Relaxed structures: In3AsSb2

One point defect at a time was put into In3AsSb2: Sb-on-As antisite; As-on-Sb antisite (site 1 of 2). The perfect cell has 24 atoms. Its lattice was held, and the atoms relaxed.

A neutral Sb-on-As antisite in In3AsSb2 (P3m1), 24-atom cell, relaxed in PBEsol (VASP):
{"group": "P3m1", "cell": {"a": 9.024, "c": 11.056}, "sites": [["As", "3d", 0.0005, 0.5003, 0.7485], ["In", "1a", 0, 0, 0.0025], ["In", "1b", "1/3", "2/3", 0.6788], ["In", "1c", "2/3", "1/3", 0.3261], ["In", "3d", 0.0003, 0.5002, 0.9869], ["In", "3d", 0.1673, 0.3346, 0.3351], ["In", "3d", 0.3457, 0.1728, 0.6752], ["Sb", "1a", 0, 0, 0.7505], ["Sb", "1b", "1/3", "2/3", 0.4253], ["Sb", "1c", "2/3", "1/3", 0.0738], ["Sb", "3d", 0.1686, 0.3373, 0.0815], ["Sb", "3d", 0.3366, 0.1683, 0.4205]]}

A neutral As-on-Sb antisite (site 1 of 2) in In3AsSb2 (P3m1), 24-atom cell, relaxed in PBEsol (VASP):
{"group": "P3m1", "cell": {"a": 9.024, "c": 11.056}, "sites": [["As", "1a", 0, 0, 0.4233], ["As", "1c", "2/3", "1/3", 0.7533], ["As", "3d", 0.1655, 0.3311, 0.7458], ["In", "1a", 0, 0, 0.6675], ["In", "1b", "1/3", "2/3", 0.3315], ["In", "1c", "2/3", "1/3", 0.9941], ["In", "3d", 0.1657, 0.3314, 0.9854], ["In", "3d", 0.3197, 0.1599, 0.3376], ["In", "3d", 0.5002, 0.0004, 0.6788], ["Sb", "1b", "1/3", "2/3", 0.0752], ["Sb", "3d", 0.3302, 0.1651, 0.0816], ["Sb", "3d", 0.5003, 0.0007, 0.4226]]}
